Orthorhombic Fe2Pt3AuNi2 from first principles

Fe2Pt3AuNi2 was derived from Fe2Pt3PdNi2 (Pmm2; itself made from Ni3Fe by substitution) by replacing Pd by Au.

The geometry is from PBEsol (VASP, 500 eV cutoff) under symmetry constraints. Single-point runs followed with SCAN (VASP) and PBE (Quantum ESPRESSO). Values from the machine-learned potential SevenNet-0 follow a separate relaxation.

Computing times, on virtual CPUs of a shared server
Method | k-points | One run
PBEsol (VASP) | 11×10×5 | not given
PBE (Quantum ESPRESSO) | 11×10×5 | 6.7 min on 12 CPUs
SCAN (VASP) | 11×10×5 | not given
SevenNet-0 | n/a | under 1 s on 1 CPU
One run is the wall time to compute the 8-atom cell from scratch, at fixed geometry with those k-points, plus any analysis of its bands, orbitals and charges, which differs between methods.

The density of states is a broadened average over interpolated bands, and can be 20% or more from the value at the Fermi level itself. Bulk Fe2Pt3AuNi2 was computed with parallel spins. At its relaxed geometry under PBEsol, one antiparallel start ends within 15 meV per magnetic atom, so the true order is left open.

The crystal is orthorhombic, Pmm2 (No. 25), with a = 3.731 Å, b = 3.831 Å, c = 7.524 Å. Its sites are Fe 1a (0, 0, 0.012), 1a (0, 0, 0.488); Ni 1b (0, 1/2, 0.259), 1d (1/2, 1/2, 0.490); Au 1b (0, 1/2, 0.737); Pt 1d (1/2, 1/2, 0.011), 1c (1/2, 0, 0.262), 1c (1/2, 0, 0.740).

Property | Method and value
Formation energy (eV/atom) | PBEsol gives −0.081, SevenNet-0 gives −0.041
Spin moment per atom (μB) | PBEsol gives 1.11, SCAN gives 1.22, PBE gives 1.12
Volume per atom (Å³) | PBEsol gives 13.45, SevenNet-0 gives 13.77
Bulk modulus (GPa) | SevenNet-0 gives 177
Density of states at E_F (states/eV per atom) | PBEsol gives 0.98, SCAN gives 0.64, PBE gives 0.90

It has no band gap in PBEsol, and the states at the Fermi level are mainly Fe d, Ni d and Pt d.

At 0 K, SevenNet-0 finds no imaginary vibration in a supercell of 32 atoms.